Relaxed structures: La2YScO6

One point defect at a time was put into La2YScO6: O vacancy (next to 2 Sc); Sc interstitial. The perfect cell has 30 atoms. Its lattice was held, and the atoms relaxed.

A neutral O vacancy (next to 2 Sc) in La2YScO6 (Amm2), 30-atom cell, relaxed in PBEsol (VASP):
{"group": "C2", "cell": {"a": 11.921, "b": 8.475, "c": 9.994, "beta": 118.94}, "sites": [["La", "4c", 0.0654, 0.194, 0.8705], ["La", "4c", 0.1021, 0.6919, 0.7958], ["La", "4c", 0.2302, 0.6951, 0.5382], ["O", "2b", 0, 0.6558, 0.5], ["O", "4c", 0.0502, 0.9191, 0.8992], ["O", "4c", 0.051, 0.1622, 0.4014], ["O", "4c", 0.1174, 0.6579, 0.2662], ["O", "4c", 0.1189, 0.4184, 0.7684], ["O", "4c", 0.162, 0.1696, 0.1617], ["O", "4c", 0.1649, 0.9079, 0.6657], ["O", "4c", 0.215, 0.6581, 0.0676], ["O", "4c", 0.2195, 0.4206, 0.5681], ["Sc", "2b", 0, 0.9996, 0.5], ["Sc", "4c", 0.1674, 0.4952, 0.1676], ["Y", "2b", 0, 0.3861, 0.5], ["Y", "4c", 0.1647, 0.8843, 0.1655]]}

A neutral Sc interstitial in La2YScO6 (Amm2), 30-atom cell, spin-polarized, relaxed in PBEsol (VASP):
31
Lattice="6.2719 -3.752 -0.2633 -0.294 3.752 6.2705 -6.2719 -7.504 0.2633" pbc="T T T"
O 5.647 -3.749 0.191
O -0.509 -3.778 0.441
O -0.511 -7.473 0.458
O 2.291 -5.533 0.514
O 2.249 -1.98 0.534
O -4.033 -5.648 0.914
Y -1.719 -5.628 1.227
Y -1.629 -9.197 1.331
Y -1.616 -2.059 1.318
La 1.431 -7.427 1.777
La 1.382 -0.046 1.807
La 1.306 -3.808 1.946
O 3.775 -3.755 2.054
O -2.511 -7.478 2.433
O -2.494 -3.783 2.432
O -0.143 -5.628 2.811
O -0.024 -1.881 3.003
O -6.223 -5.623 3.194
La -1.015 -7.448 4.256
La -1.154 0.046 4.331
O 1.317 -3.874 4.434
La -1.185 -3.829 4.38
O -4.799 -3.63 4.542
O 1.508 0 4.47
Sc 1.83 -1.994 4.778
O 3.84 -1.772 4.928
Sc -4.458 -5.51 5.057
O -2.451 -5.723 5.234
Sc -4.258 -1.876 5.242
O -2.314 -1.856 5.182
Sc 3.073 0 6.043
